Relaxed structures: HfTi5N6

One point defect at a time was put into HfTi5N6: N vacancy (site 3 of 4); Ti vacancy (site 3 of 3). The perfect cell has 24 atoms. Its lattice was held, and the atoms relaxed.

HfTi5N6 (P2/m), relaxed in r2SCAN (VASP):
{"group": "P2/m", "cell": {"a": 5.265, "b": 3.042, "c": 7.421, "beta": 90.05}, "sites": [["Hf", "1e", 0.5, 0.5, 0], ["N", "1c", 0, 0, 0.5], ["N", "1h", 0.5, 0.5, 0.5], ["N", "2m", 0.3299, 0, 0.827], ["N", "2n", 0.163, 0.5, 0.1698], ["Ti", "1a", 0, 0, 0], ["Ti", "2m", 0.3276, 0, 0.341], ["Ti", "2n", 0.1611, 0.5, 0.6641]]}

A neutral N vacancy (site 3 of 4) in HfTi5N6 (P2/m), 24-atom cell, relaxed in r2SCAN (VASP):
23
Lattice="-5.2646 3.042 0.0023 5.2646 3.042 -0.0023 0.0033 3.042 -7.4213" pbc="T T T"
Hf -2.629 4.563 -7.403
N 0.86 7.605 -6.158
N -1.717 6.078 -6.142
N 3.548 6.09 -6.145
Ti -0.915 4.563 -4.877
Ti -3.492 6.038 -4.873
Ti 1.772 6.13 -4.876
Ti -0.851 7.605 -4.946
N 0.009 3.052 -3.72
N -2.623 4.563 -3.713
N 2.629 4.563 -3.719
N 0.009 6.074 -3.72
Ti -1.732 3.02 -2.518
Ti -4.415 4.563 -2.518
Ti 0.869 4.563 -2.482
Ti -1.732 6.106 -2.518
N -0.851 1.521 -1.256
N -3.533 3.039 -1.281
N 1.732 3.045 -1.284
N -0.871 4.563 -1.254
Ti -0.023 3.093 -0.03
Hf -2.634 4.563 -0.006
Ti -0.023 6.033 -0.03

A neutral N vacancy (site 3 of 4) in HfTi5N6 (P2/m), 24-atom cell, relaxed in PBEsol (VASP):
23
Lattice="-5.2238 3.0194 0.0008 5.2238 3.0194 -0.0008 0.0011 3.0194 -7.3673" pbc="T T T"
Hf -2.609 4.529 -7.351
N -1.7 6.033 -6.089
N 3.524 6.044 -6.09
N 0.847 7.549 -6.109
Ti -0.847 7.549 -4.908
Ti -0.916 4.529 -4.837
Ti -3.46 5.986 -4.835
Ti 1.763 6.091 -4.836
N 0.009 3.03 -3.696
N -2.603 4.529 -3.685
N 2.606 4.529 -3.692
N 0.009 6.028 -3.696
Ti -1.721 2.999 -2.496
Ti -4.379 4.529 -2.502
Ti 0.863 4.529 -2.468
Ti -1.721 6.059 -2.496
N -3.514 3.018 -1.279
N 1.71 3.02 -1.28
N -0.836 1.51 -1.25
N -0.862 4.529 -1.248
Ti -0.027 3.079 -0.039
Hf -2.611 4.529 -0.008
Ti -0.027 5.979 -0.039

A neutral Ti vacancy (site 3 of 3) in HfTi5N6 (P2/m), 24-atom cell, relaxed in r2SCAN (VASP):
23
Lattice="-5.2646 3.042 0.0023 5.2646 3.042 -0.0023 0.0033 3.042 -7.4213" pbc="T T T"
Ti 0.009 6.084 -7.356
N 0.868 4.544 -6.159
N 3.543 6.084 -6.159
N 0.868 7.624 -6.159
N -1.744 6.084 -6.142
Ti 1.752 6.084 -4.985
Ti 4.385 4.526 -4.858
Ti -0.879 4.6 -4.856
Ti 1.788 3.042 -4.846
N -2.67 4.5 -3.751
N 2.595 4.626 -3.753
N 0.061 6.084 -3.751
N -0.001 3.042 -3.704
Ti -1.75 3.042 -2.554
Ti -4.43 4.548 -2.498
Ti 0.834 4.578 -2.501
N -3.537 3.042 -1.29
N -0.804 1.586 -1.201
N 1.643 3.042 -1.218
N -0.804 4.498 -1.201
Hf 2.657 4.544 -0.074
Hf -2.608 4.582 -0.072
Ti 5.253 3.042 -0.02

A neutral Ti vacancy (site 3 of 3) in HfTi5N6 (P2/m), 24-atom cell, relaxed in PBEsol (VASP):
23
Lattice="-5.2238 3.0194 0.0008 5.2238 3.0194 -0.0008 0.0011 3.0194 -7.3673" pbc="T T T"
Ti 0.005 6.039 -7.302
N 0.853 4.51 -6.11
N -1.727 6.039 -6.088
N 3.52 6.039 -6.103
N 0.853 7.568 -6.11
Ti 1.736 6.039 -4.946
Ti 1.771 3.019 -4.818
Ti 4.35 4.496 -4.826
Ti -0.874 4.563 -4.826
N -0.002 3.019 -3.677
N -2.645 4.475 -3.717
N 2.579 4.584 -3.718
N 0.052 6.039 -3.717
Ti -1.737 3.019 -2.527
Ti -4.39 4.517 -2.483
Ti 0.833 4.541 -2.484
N -3.516 3.019 -1.292
N -0.798 1.568 -1.205
N 1.631 3.019 -1.227
N -0.798 4.471 -1.205
Hf -2.591 4.547 -0.066
Hf 2.632 4.511 -0.067
Ti -0.012 6.039 -0.02
